Crystal record: CaPbHfTiO6 (I-4)

This crystal was built from SrPbTi2O6 (I-42m; itself made from SrTiO3 by substitution) by replacing Sr by Ca, then replacing 50% of the Ti by Hf in an ordered pattern.

Method
The geometry is from PBE (VASP, 520 eV cutoff) under symmetry constraints. Single-point runs followed with local-orbital LDA+U (SIESTA; U = 3.5 eV on Ti 3d). Values from the machine-learned potential SevenNet-l3i5+D3(BJ) follow a separate relaxation.

Computing times, on virtual CPUs of a shared server
Method | k-points | One run
PBE (VASP) | 6×6×6 | not given
LDA+U (SIESTA) | 6×6×6 | 1.7 min on 4 CPUs
SevenNet-l3i5+D3(BJ) | n/a | 1.3 s on 1 CPU
One run is the wall time to compute the 10-atom cell from scratch, at fixed geometry with those k-points, plus any analysis of its bands, orbitals and charges, which differs between methods.

A machine-learned potential finds that this structure, once disturbed, distorts and gains at least 6 meV per atom. Spin-orbit coupling is left out of the properties listed below, though the crystal holds Pb.

Properties
Property | PBE | LDA+U | SevenNet-l3i5+D3(BJ)
Band gap (eV) | 2.59 | 2.89 | n/a
Formation energy (eV/atom) | −2.836 | n/a | −2.899
Volume per atom (Å³) | 12.79 | n/a | 12.54
Harmonic-mean hole mass (m_e) | n/a | 1.43 | n/a

In PBE the gap is indirect; the valence edge is mainly O p; the conduction edge is mainly Ti d. mBJ in the program VASP has no result, as it failed a test of convergence.

Stability
At 0 K, SevenNet-l3i5+D3(BJ) finds it unstable, with imaginary vibration at the zone centre (down to 106i cm⁻¹).

Structure
The crystal is tetragonal (I-4). Its primitive cell in extended XYZ format, in Å:
10
Lattice="0.0777 -5.678 0 5.6783 -0.058 0 -2.878 2.868 3.9671" pbc="T T T"
O 1.398 -1.321 2.417
O 2.61 -0.412 0.051
O -2.456 0.259 3.916
O 4.204 -4.262 1.55
O 4.245 -1.43 1.984
O 1.433 1.372 1.984
Hf 0.039 -2.839 1.984
Ti 2.839 -0.029 1.984
Ca 2.878 -2.868 0
Pb 0 0 0

Ca has 8 O at 2.47 to 2.81 Å.